Relaxed structures: ZrSiC2

A uniaxial stress strained ZrSiC2 along [0001]. Positive strain is tensile. Indices refer to the conventional cell of the ordered crystal (R3m). The atoms and the rest of the lattice relaxed, so that the only stress is the imposed one.

ZrSiC2 (R3m), relaxed in WC (GPAW):
{"group": "R3m", "cell": {"a": 3.287, "c": 16.86}, "sites": [["C", "3a", 0, 0, 0.5114], ["C", "3a", 0, 0, 0.9909], ["Si", "3a", 0, 0, 0.624], ["Zr", "3a", 0, 0, 0.1236]]}

ZrSiC2 (R3m), +0.75% uniaxial strain along [0001], relaxed in r2SCAN (our DFT code):
{"group": "R3m", "cell": {"a": 3.302, "c": 17.026}, "sites": [["C", "3a", 0, 0, 0.5118], ["C", "3a", 0, 0, 0.9907], ["Si", "3a", 0, 0, 0.6234], ["Zr", "3a", 0, 0, 0.124]]}

ZrSiC2 (R3m), +0.75% uniaxial strain along [0001], relaxed in WC (GPAW):
{"group": "R3m", "cell": {"a": 3.281, "c": 16.985}, "sites": [["C", "3a", 0, 0, 0.5116], ["C", "3a", 0, 0, 0.9909], ["Si", "3a", 0, 0, 0.6239], ["Zr", "3a", 0, 0, 0.1235]]}

ZrSiC2 (R3m), +0.75% uniaxial strain along [0001], relaxed in LDA (CP2K):
{"group": "R3m", "cell": {"a": 3.249, "c": 16.887}, "sites": [["C", "3a", 0, 0, 0.5122], ["C", "3a", 0, 0, 0.9906], ["Si", "3a", 0, 0, 0.624], ["Zr", "3a", 0, 0, 0.1232]]}

ZrSiC2 (R3m), +1.5% uniaxial strain along [0001], relaxed in r2SCAN (our DFT code):
{"group": "R3m", "cell": {"a": 3.296, "c": 17.153}, "sites": [["C", "3a", 0, 0, 0.0093], ["C", "3a", 0, 0, 0.488], ["Si", "3a", 0, 0, 0.3766], ["Zr", "3a", 0, 0, 0.8761]]}

ZrSiC2 (R3m), +1.5% uniaxial strain along [0001], relaxed in WC (GPAW):
{"group": "R3m", "cell": {"a": 3.275, "c": 17.112}, "sites": [["C", "3a", 0, 0, 0.0091], ["C", "3a", 0, 0, 0.4882], ["Si", "3a", 0, 0, 0.3761], ["Zr", "3a", 0, 0, 0.8766]]}

ZrSiC2 (R3m), +1.5% uniaxial strain along [0001], relaxed in LDA (CP2K):
{"group": "R3m", "cell": {"a": 3.243, "c": 17.013}, "sites": [["C", "3a", 0, 0, 0.0094], ["C", "3a", 0, 0, 0.4876], ["Si", "3a", 0, 0, 0.376], ["Zr", "3a", 0, 0, 0.8769]]}

ZrSiC2 (R3m), +2.25% uniaxial strain along [0001], relaxed in r2SCAN (our DFT code):
{"group": "R3m", "cell": {"a": 3.291, "c": 17.28}, "sites": [["C", "3a", 0, 0, 0.0093], ["C", "3a", 0, 0, 0.4878], ["Si", "3a", 0, 0, 0.3767], ["Zr", "3a", 0, 0, 0.8762]]}

ZrSiC2 (R3m), +2.25% uniaxial strain along [0001], relaxed in WC (GPAW):
{"group": "R3m", "cell": {"a": 3.27, "c": 17.238}, "sites": [["C", "3a", 0, 0, 0.0091], ["C", "3a", 0, 0, 0.488], ["Si", "3a", 0, 0, 0.3762], ["Zr", "3a", 0, 0, 0.8767]]}

ZrSiC2 (R3m), +2.25% uniaxial strain along [0001], relaxed in LDA (CP2K):
{"group": "R3m", "cell": {"a": 3.238, "c": 17.138}, "sites": [["C", "3a", 0, 0, 0.0094], ["C", "3a", 0, 0, 0.4875], ["Si", "3a", 0, 0, 0.3761], ["Zr", "3a", 0, 0, 0.877]]}

ZrSiC2 (R3m), +2.25% uniaxial strain along [0001], other dimensions held, relaxed in r2SCAN (our DFT code):
{"group": "R3m", "cell": {"a": 3.309, "c": 17.28}, "sites": [["C", "3a", 0, 0, 0.5119], ["C", "3a", 0, 0, 0.9908], ["Si", "3a", 0, 0, 0.6233], ["Zr", "3a", 0, 0, 0.124]]}

ZrSiC2 (R3m), +2.25% uniaxial strain along [0001], other dimensions held, relaxed in WC (GPAW):
{"group": "R3m", "cell": {"a": 3.287, "c": 17.238}, "sites": [["C", "3a", 0, 0, 0.009], ["C", "3a", 0, 0, 0.4882], ["Si", "3a", 0, 0, 0.3763], ["Zr", "3a", 0, 0, 0.8765]]}

ZrSiC2 (R3m), +2.25% uniaxial strain along [0001], other dimensions held, relaxed in LDA (CP2K):
{"group": "R3m", "cell": {"a": 3.255, "c": 17.138}, "sites": [["C", "3a", 0, 0, 0.5123], ["C", "3a", 0, 0, 0.9907], ["Si", "3a", 0, 0, 0.6238], ["Zr", "3a", 0, 0, 0.1232]]}
